Relaxed structures: Sb2Se3

Biaxial strain was applied to Sb2Se3 in the (010) plane. Positive strain is tensile. The atoms and the rest of the lattice relaxed, so that the only stress is the imposed one.

Sb2Se3 (Pnma), -1% biaxial strain in the (010) plane, relaxed in HSE06+D3 (VASP):
{"group": "Pnma", "cell": {"a": 11.937, "b": 3.978, "c": 11.437}, "sites": [["Sb", "4c", 0.0309, 0.25, 0.172], ["Sb", "4c", 0.1455, 0.75, 0.463], ["Se", "4c", 0.0518, 0.25, 0.6297], ["Se", "4c", 0.1281, 0.75, 0.0542], ["Se", "4c", 0.2108, 0.25, 0.3077]]}

Sb2Se3 (Pnma), -1% biaxial strain in the (010) plane, relaxed in rVV10 (our DFT code):
{"group": "Pnma", "cell": {"a": 12.001, "b": 4.108, "c": 11.535}, "sites": [["Sb", "4c", 0.023, 0.25, 0.1692], ["Sb", "4c", 0.1478, 0.75, 0.458], ["Se", "4c", 0.056, 0.25, 0.6335], ["Se", "4c", 0.1282, 0.75, 0.0534], ["Se", "4c", 0.2149, 0.25, 0.3026]]}

Sb2Se3 (Pnma), -1% biaxial strain in the (010) plane, relaxed in r2SCAN+D3(BJ) (our DFT code):
{"group": "Pnma", "cell": {"a": 11.897, "b": 4.006, "c": 11.449}, "sites": [["Sb", "4c", 0.0272, 0.25, 0.1707], ["Sb", "4c", 0.1462, 0.75, 0.4609], ["Se", "4c", 0.0536, 0.25, 0.6301], ["Se", "4c", 0.1272, 0.75, 0.0546], ["Se", "4c", 0.2115, 0.25, 0.305]]}

Sb2Se3 (Pnma), -2% biaxial strain in the (010) plane, relaxed in HSE06+D3 (VASP):
{"group": "Pnma", "cell": {"a": 11.817, "b": 3.997, "c": 11.322}, "sites": [["Sb", "4c", 0.0284, 0.25, 0.1719], ["Sb", "4c", 0.1472, 0.75, 0.463], ["Se", "4c", 0.0525, 0.25, 0.6304], ["Se", "4c", 0.1278, 0.75, 0.0547], ["Se", "4c", 0.2121, 0.25, 0.307]]}

Sb2Se3 (Pnma), -2% biaxial strain in the (010) plane, relaxed in rVV10 (our DFT code):
{"group": "Pnma", "cell": {"a": 11.88, "b": 4.136, "c": 11.418}, "sites": [["Sb", "4c", 0.0197, 0.25, 0.1693], ["Sb", "4c", 0.1495, 0.75, 0.4578], ["Se", "4c", 0.0569, 0.25, 0.6338], ["Se", "4c", 0.1276, 0.75, 0.0549], ["Se", "4c", 0.2157, 0.25, 0.3017]]}

Sb2Se3 (Pnma), -2% biaxial strain in the (010) plane, relaxed in r2SCAN+D3(BJ) (our DFT code):
{"group": "Pnma", "cell": {"a": 11.777, "b": 4.028, "c": 11.334}, "sites": [["Sb", "4c", 0.0242, 0.25, 0.1706], ["Sb", "4c", 0.148, 0.75, 0.4607], ["Se", "4c", 0.0544, 0.25, 0.6307], ["Se", "4c", 0.1268, 0.75, 0.0555], ["Se", "4c", 0.2125, 0.25, 0.3041]]}

Sb2Se3 (Pnma), -3% biaxial strain in the (010) plane, relaxed in HSE06+D3 (VASP):
{"group": "Pnma", "cell": {"a": 11.696, "b": 4.017, "c": 11.206}, "sites": [["Sb", "4c", 0.0253, 0.25, 0.1718], ["Sb", "4c", 0.1491, 0.75, 0.4626], ["Se", "4c", 0.0532, 0.25, 0.631], ["Se", "4c", 0.1274, 0.75, 0.0555], ["Se", "4c", 0.2132, 0.25, 0.3059]]}

Sb2Se3 (Pnma), -3% biaxial strain in the (010) plane, relaxed in rVV10 (our DFT code):
{"group": "Pnma", "cell": {"a": 11.759, "b": 4.165, "c": 11.302}, "sites": [["Sb", "4c", 0.0163, 0.25, 0.1693], ["Sb", "4c", 0.1512, 0.75, 0.4577], ["Se", "4c", 0.0578, 0.25, 0.6339], ["Se", "4c", 0.1271, 0.75, 0.0566], ["Se", "4c", 0.2164, 0.25, 0.301]]}

Sb2Se3 (Pnma), -3% biaxial strain in the (010) plane, relaxed in r2SCAN+D3(BJ) (our DFT code):
{"group": "Pnma", "cell": {"a": 11.657, "b": 4.052, "c": 11.218}, "sites": [["Sb", "4c", 0.0212, 0.25, 0.1706], ["Sb", "4c", 0.1497, 0.75, 0.4605], ["Se", "4c", 0.0552, 0.25, 0.6311], ["Se", "4c", 0.1262, 0.75, 0.0566], ["Se", "4c", 0.2134, 0.25, 0.3033]]}

Sb2Se3 (Pnma), -3% biaxial strain in the (010) plane, other dimensions held, relaxed in HSE06+D3 (VASP):
{"group": "Pnma", "cell": {"a": 11.696, "b": 3.962, "c": 11.206}, "sites": [["Sb", "4c", 0.0255, 0.25, 0.1715], ["Sb", "4c", 0.1496, 0.75, 0.4622], ["Se", "4c", 0.0528, 0.25, 0.6315], ["Se", "4c", 0.1286, 0.75, 0.0537], ["Se", "4c", 0.2142, 0.25, 0.3044]]}

Sb2Se3 (Pnma), -3% biaxial strain in the (010) plane, other dimensions held, relaxed in rVV10 (our DFT code):
{"group": "Pnma", "cell": {"a": 11.759, "b": 4.085, "c": 11.302}, "sites": [["Sb", "4c", 0.0163, 0.25, 0.169], ["Sb", "4c", 0.152, 0.75, 0.4572], ["Se", "4c", 0.0573, 0.25, 0.6344], ["Se", "4c", 0.1286, 0.75, 0.0545], ["Se", "4c", 0.2175, 0.25, 0.299]]}

Sb2Se3 (Pnma), -3% biaxial strain in the (010) plane, other dimensions held, relaxed in r2SCAN+D3(BJ) (our DFT code):
{"group": "Pnma", "cell": {"a": 11.657, "b": 3.986, "c": 11.218}, "sites": [["Sb", "4c", 0.0214, 0.25, 0.1703], ["Sb", "4c", 0.1503, 0.75, 0.4601], ["Se", "4c", 0.0548, 0.25, 0.6318], ["Se", "4c", 0.1277, 0.75, 0.0546], ["Se", "4c", 0.2146, 0.25, 0.3017]]}
